Crystal record: K2WF6 (P-62m)

This crystal was built from K2UF6 (P-62m) by replacing U by W.

PBEsol: plane-wave DFT (our DFT code), gave the structure
PBEsol+SOC: plane-wave DFT (VASP), at the PBEsol geometry
PET-OMat-S: machine-learned potential, relaxed for itself
r2SCAN: meta-GGA DFT (our DFT code), relaxed for itself

Computing times, on virtual CPUs of a shared AMD EPYC server
Method | k-points | One run
PBEsol (our DFT code) | 6×6×9 | 32 s on 1 CPU
PBEsol+SOC (VASP) | 6×6×9 | not given
r2SCAN (our DFT code) | 6×6×9 | 30 s on 1 CPU
mBEEF (VASP) | 6×6×9 | not given
HSE06 (VASP) | 3×3×5 | not given
PET-OMat-S | n/a | under 1 s on 1 CPU
One run is the wall time to compute the 9-atom cell from scratch, at fixed geometry with those k-points, plus any analysis of its bands, orbitals and charges, which differs between methods.

A machine-learned potential finds that this structure, once disturbed, distorts and gains at least 221 meV per atom. The density of states is a broadened average over interpolated bands, and can be 20% or more from the value at the Fermi level itself.

The crystal is hexagonal (P-62m). Its primitive cell in extended XYZ format, in Å:
9
Lattice="6.4161 0 0 -3.2081 5.5565 0 0 0 3.3926" pbc="T T T"
F 5.089 0 1.696
F 0.664 1.149 1.696
F -2.544 4.407 1.696
F -1.07 1.854 0
F 2.138 3.703 0
F 2.14 0 0
K 3.208 1.852 1.696
K 0 3.704 1.696
W 0 0 0

At 0 K, PBEsol finds it unstable, with imaginary vibration at the zone centre (down to 288i cm⁻¹).

Property | PBEsol | PBEsol+SOC | PET-OMat-S | r2SCAN
Formation energy (eV/atom) | −2.288 | n/a | n/a | −2.489
Volume per atom (Å³) | 13.44 | n/a | 15.39 | 13.44
Density of states at E_F (states/eV per atom) | 1.02 | 0.61 | n/a | 0.99
Highest phonon at Γ (cm⁻¹) | 525 | n/a | 504 | n/a

It has no band gap in PBEsol, and the states at the Fermi level are mainly W d.